Relaxed structures: SnPtSe4

In SnPtSe4, one Sn atom in 4 was replaced by Al, Cr or Fe. All runs used one cell of 24 atoms, in which the atoms and the lattice relaxed.

Al substituting for Sn in SnPtSe4 (P-3m1), 1 in 4, relaxed in rev-vdW-DF2 (VASP):
{"group": "P-3m1", "cell": {"a": 7.623, "c": 10.73}, "sites": [["Al", "1b", 0, 0, 0.5], ["Pt", "1a", 0, 0, 0], ["Pt", "3e", 0, 0.5, 0], ["Se", "2d", "1/3", "2/3", 0.1188], ["Se", "2d", "1/3", "2/3", 0.6512], ["Se", "6i", 0.1593, 0.3185, 0.3564], ["Se", "6i", 0.1665, 0.333, 0.8814], ["Sn", "3f", 0, 0.5, 0.5]]}

Cr substituting for Sn in SnPtSe4 (P-3m1), 1 in 4, spin-polarized, relaxed in rev-vdW-DF2 (VASP):
{"group": "P-3m1", "cell": {"a": 7.629, "c": 10.642}, "sites": [["Cr", "1b", 0, 0, 0.5], ["Pt", "1a", 0, 0, 0], ["Pt", "3e", 0, 0.5, 0], ["Se", "2d", "1/3", "2/3", 0.1196], ["Se", "2d", "1/3", "2/3", 0.6536], ["Se", "6i", 0.1554, 0.3108, 0.3593], ["Se", "6i", 0.1664, 0.3328, 0.8806], ["Sn", "3f", 0, 0.5, 0.5]]}

Fe substituting for Sn in SnPtSe4 (P-3m1), 1 in 4, relaxed in rev-vdW-DF2 (VASP) (doubtful):
{"group": "P-3m1", "cell": {"a": 7.645, "c": 10.364}, "sites": [["Fe", "1b", 0, 0, 0.5], ["Pt", "1a", 0, 0, 0], ["Pt", "3e", 0, 0.5, 0], ["Se", "2d", "1/3", "2/3", 0.123], ["Se", "2d", "1/3", "2/3", 0.6602], ["Se", "6i", 0.1485, 0.2971, 0.3636], ["Se", "6i", 0.1661, 0.3322, 0.878], ["Sn", "3f", 0, 0.5, 0.5]]}
